Relaxed structures: WSTe

Hydrostatic pressure was applied to WSTe. The atoms and the lattice relaxed at each pressure.

WSTe (R3m), relaxed in rev-vdW-DF2 (VASP):
{"group": "R3m", "cell": {"a": 3.352, "c": 19.8}, "sites": [["S", "3a", 0, 0, 0.4163], ["Te", "3a", 0, 0, 0.2444], ["W", "3a", 0, 0, 0.008]]}

WSTe (R3m), relaxed in LDA (GPAW):
{"group": "R3m", "cell": {"a": 3.295, "c": 19.376}, "sites": [["S", "3a", 0, 0, 0.4171], ["Te", "3a", 0, 0, 0.2436], ["W", "3a", 0, 0, 0.0081]]}

WSTe (R3m), relaxed in r2SCAN+rVV10 (VASP):
{"group": "R3m", "cell": {"a": 3.354, "c": 19.981}, "sites": [["S", "3a", 0, 0, 0.4149], ["Te", "3a", 0, 0, 0.246], ["W", "3a", 0, 0, 0.0078]]}

WSTe (R3m), at 0.5 GPa, relaxed in rev-vdW-DF2 (VASP):
{"group": "R3m", "cell": {"a": 3.346, "c": 19.642}, "sites": [["S", "3a", 0, 0, 0.417], ["Te", "3a", 0, 0, 0.2436], ["W", "3a", 0, 0, 0.0081]]}

WSTe (R3m), at 0.5 GPa, relaxed in LDA (GPAW):
{"group": "R3m", "cell": {"a": 3.29, "c": 19.233}, "sites": [["S", "3a", 0, 0, 0.4177], ["Te", "3a", 0, 0, 0.2428], ["W", "3a", 0, 0, 0.0081]]}

WSTe (R3m), at 1 GPa, relaxed in rev-vdW-DF2 (VASP):
{"group": "R3m", "cell": {"a": 3.341, "c": 19.51}, "sites": [["S", "3a", 0, 0, 0.4176], ["Te", "3a", 0, 0, 0.243], ["W", "3a", 0, 0, 0.0081]]}

WSTe (R3m), at 1 GPa, relaxed in LDA (GPAW):
{"group": "R3m", "cell": {"a": 3.286, "c": 19.109}, "sites": [["S", "3a", 0, 0, 0.5817], ["Te", "3a", 0, 0, 0.7578], ["W", "3a", 0, 0, 0.9918]]}

WSTe (R3m), at 2 GPa, relaxed in rev-vdW-DF2 (VASP):
{"group": "R3m", "cell": {"a": 3.331, "c": 19.292}, "sites": [["S", "3a", 0, 0, 0.4186], ["Te", "3a", 0, 0, 0.2419], ["W", "3a", 0, 0, 0.0082]]}

WSTe (R3m), at 2 GPa, relaxed in LDA (GPAW):
{"group": "R3m", "cell": {"a": 3.277, "c": 18.907}, "sites": [["S", "3a", 0, 0, 0.5808], ["Te", "3a", 0, 0, 0.7588], ["W", "3a", 0, 0, 0.9917]]}

WSTe (R3m), at 2 GPa, relaxed in r2SCAN+rVV10 (VASP):
{"group": "R3m", "cell": {"a": 3.334, "c": 19.438}, "sites": [["S", "3a", 0, 0, 0.4172], ["Te", "3a", 0, 0, 0.2435], ["W", "3a", 0, 0, 0.008]]}
